Orthorhombic LaInHgTe3 from first principles

This crystal was modelled from LaInZnTe3 (Cmcm) by replacing Zn by Hg.

How was it computed?
HSE06: hybrid DFT (VASP), gave the structure
r2SCAN: meta-GGA DFT (VASP), relaxed for itself
PET-OMat-S: machine-learned potential, relaxed for itself

Computing times, on virtual CPUs of a shared Intel Xeon server
Method | k-points | One run
HSE06 (VASP) | 3×3×1 | 5 min on 16 CPUs
r2SCAN (VASP) | 6×6×2 | 8.6 min on 16 CPUs
PET-OMat-S | n/a | under 1 s on 1 CPU
One run is the wall time to compute the 12-atom cell from scratch, at fixed geometry with those k-points, plus any analysis of its bands, orbitals and charges, which differs between methods. Semilocal runs correct the energies, forces and stresses of HSE06 (VASP) for a coarse k-mesh, and a single run's time leaves them out.

Spin-orbit coupling is left out of the properties listed below, though the crystal holds Hg and Te. The HSE06 k-mesh is coarse, which can put its gap about 0.1 eV off.

Where are the atoms?
The crystal is orthorhombic (Cmcm). Its primitive cell in extended XYZ format, in Å:
12
Lattice="2.2818 -7.6751 0 2.2818 7.6751 0 0 0 11.9734" pbc="T T T"
Hg 2.282 -0.47 2.993
Hg 2.282 0.47 8.98
In 2.282 3.989 2.993
In 2.282 -3.989 8.98
Te 2.282 -6.348 2.993
Te 2.282 6.348 8.98
Te 2.282 -2.164 0.739
Te 2.282 2.164 11.234
Te 2.282 2.164 6.726
Te 2.282 -2.164 5.247
La 0 0 0
La 0 0 5.987

What is known of its stability?
At 0 K, PET-OMat-S finds almost no stiffness against one strain.

What does the calculation predict?
Property | HSE06 | r2SCAN | PET-OMat-S
Band gap (eV) | 1.49 | 1.12 | n/a
Formation energy (eV/atom) | −0.894 | −0.885 | −0.758
Volume per atom (Å³) | 34.95 | 34.92 | 35.41
Harmonic-mean electron mass (m_e) | n/a | 0.384 | n/a
Harmonic-mean hole mass (m_e) | n/a | 0.33 | n/a

In HSE06 the gap is indirect; the valence edge is mainly Te p and In s. PBEsol in the program VASP disagrees on the band gap, giving 0.59 eV. The hybrid CAM-B3LYP in the program VASP has no result, as it failed a test of convergence.